Ni7PdCu4Sn4 (Pmmm)

Ni7PdCu4Sn4 was built from Pd2CuSn (Pmmm) by replacing 87.5% of the Pd by Ni in an ordered pattern.

Method
Structure relaxed by r2SCAN in our DFT code. Relaxed separately: the hybrid HSE06 (our DFT code), PBEsol (our DFT code) and the hybrid HSEsol+SOC (our DFT code).

Computing times, on virtual CPUs of a shared AMD EPYC server
Method | k-points | One run
r2SCAN (our DFT code) | 9×4×4 | 2.7 min on 1 CPU
r2SCAN (VASP) | 9×4×4 | not given
PBEsol (our DFT code) | 9×4×4 | 99 s on 1 CPU
MS1 (VASP) | 9×4×4 | not given
r2SCAN+rVV10 (our DFT code) | 9×4×4 | 50 s on 2 CPUs
HSE06 (our DFT code) | 9×4×4 | 60 s on 12 CPUs
HSEsol+SOC (our DFT code) | 9×4×4 | 8.5 min on 16 CPUs
One run is the wall time to compute the 16-atom cell from scratch, at fixed geometry with those k-points, plus any analysis of its bands, orbitals and charges, which differs between methods.

The properties listed below are for a state with no moment on Ni. HSE06 tends to make a metal's bands too wide and its moments too large, so a GGA is often nearer to measurement. HSEsol+SOC tends to make a metal's bands too wide and its moments too large, so a GGA is often nearer to measurement. HSEsol is HSE06's screened hybrid on PBEsol in place of PBE. The density of states is a broadened average over interpolated bands, and can be 20% or more from the value at the Fermi level itself.

Structure
The crystal is orthorhombic (Pmmm). Its primitive cell in extended XYZ format, in Å:
16
Lattice="3.6887 0 0 0 7.528 0 0 0 7.6567" pbc="T T T"
Cu 0 0 0
Cu 0 3.764 3.828
Cu 1.844 1.836 3.828
Cu 1.844 5.692 3.828
Pd 0 3.764 0
Ni 1.844 0 5.709
Ni 1.844 0 1.948
Ni 1.844 1.796 0
Ni 1.844 5.732 0
Ni 0 0 3.828
Ni 1.844 3.764 5.662
Ni 1.844 3.764 1.995
Sn 0 1.85 5.759
Sn 0 5.678 1.898
Sn 0 1.85 1.898
Sn 0 5.678 5.759

Stability
At 0 K, PBEsol finds no imaginary vibration at the zone centre. Its r2SCAN energy of mixing from Pd2CuSn and Ni2CuSn in the Pmmm structure is +14 meV/atom.

Properties
Property | r2SCAN | HSE06 | PBEsol | HSEsol+SOC
Formation energy (eV/atom) | −0.074 | −0.141 | −0.151 | n/a
Volume per atom (Å³) | 13.29 | 13.37 | 13.13 | 12.93
Bulk modulus (GPa) | n/a | n/a | 170 | n/a
Density of states within 0.4 eV of E_F (states/eV per atom) | 0.54 | 0.40 | 0.56 | 0.39
Shear modulus (GPa) | n/a | n/a | 56 | n/a
Debye temperature from elasticity (K) | n/a | n/a | 338 | n/a

It has no band gap in r2SCAN. It has none in HSE06 or HSEsol+SOC either.